Relaxed structures: IrNiSi2

In IrNiSi2, every Ni atom was replaced by Ti, Co or Pt. Each began in the structure of IrNiSi2, and the atoms and the lattice relaxed within its symmetry.

IrPtSi2 (Pmn21), held on the lattice of IrNiSi2, relaxed in PBE (GPAW):
{"group": "Pmn2_1", "cell": {"a": 3.478, "b": 5.266, "c": 5.925}, "sites": [["Ir", "2a", 0, 0.7553, 0.8031], ["Pt", "2a", 0, 0.2567, 0.6948], ["Si", "2a", 0, 0.421, 0.081], ["Si", "2a", 0, 0.9277, 0.4211]]}
